Relaxed structures: LaYO3

Films of LaYO3 with (11-20) faces were cut to different thicknesses. Each has the bulk's composition, and bare surfaces. The in-plane lattice was held at the bulk's, and all atoms relaxed.

The (11-20) surface of LaYO3 (P3m1), 3.8 Å film, relaxed in PBEsol (Quantum ESPRESSO):
10
Lattice="5.9178 0 0 0 6.5513 0 0 0 14.8896" pbc="T T F"
O 3.799 3.342 6.234
La 1.521 3.312 6.47
O 2.23 5.515 6.645
O 5.782 0.878 6.921
Y 4.422 5.516 6.953
Y 4.422 2.24 7.937
O 5.782 4.154 7.969
O 2.23 2.239 8.245
La 1.521 0.036 8.419
O 3.799 0.066 8.655

The (11-20) surface of LaYO3 (P3m1), 5.7 Å film, relaxed in PBEsol (Quantum ESPRESSO):
15
Lattice="5.9178 0 0 0 6.5513 0 0 0 16.7793" pbc="T T F"
O 2.087 5.479 6.188
La 1.645 3.282 6.544
Y 4.192 5.657 6.5
O 3.976 3.535 6.591
O 5.656 0.94 6.865
O 2.318 2.114 8.39
Y 4.542 2.192 8.39
O 0.446 4.116 8.39
O 3.667 6.289 8.39
La 1.257 6.469 8.39
O 5.656 0.94 9.914
La 1.645 3.282 10.235
O 3.976 3.535 10.188
Y 4.192 5.657 10.279
O 2.087 5.479 10.591

The (11-20) surface of LaYO3 (P3m1), 7.6 Å film, relaxed in PBEsol (Quantum ESPRESSO):
20
Lattice="5.9178 0 0 0 6.5513 0 0 0 18.6689" pbc="T T F"
La 1.579 3.382 6.387
O 3.875 3.377 6.369
O 2.262 5.524 6.484
O 5.662 0.835 6.867
Y 4.413 5.521 6.871
Y 4.372 2.182 8.109
O 0.077 4.331 8.115
O 2.119 2.194 8.16
La 1.399 6.528 8.39
O 3.831 6.527 8.66
O 3.831 3.251 10.009
La 1.399 3.252 10.279
O 2.119 5.47 10.508
O 0.077 1.055 10.554
Y 4.372 5.458 10.56
Y 4.413 2.245 11.798
O 5.662 4.11 11.802
O 2.262 2.248 12.185
La 1.579 0.106 12.281
O 3.875 0.101 12.3
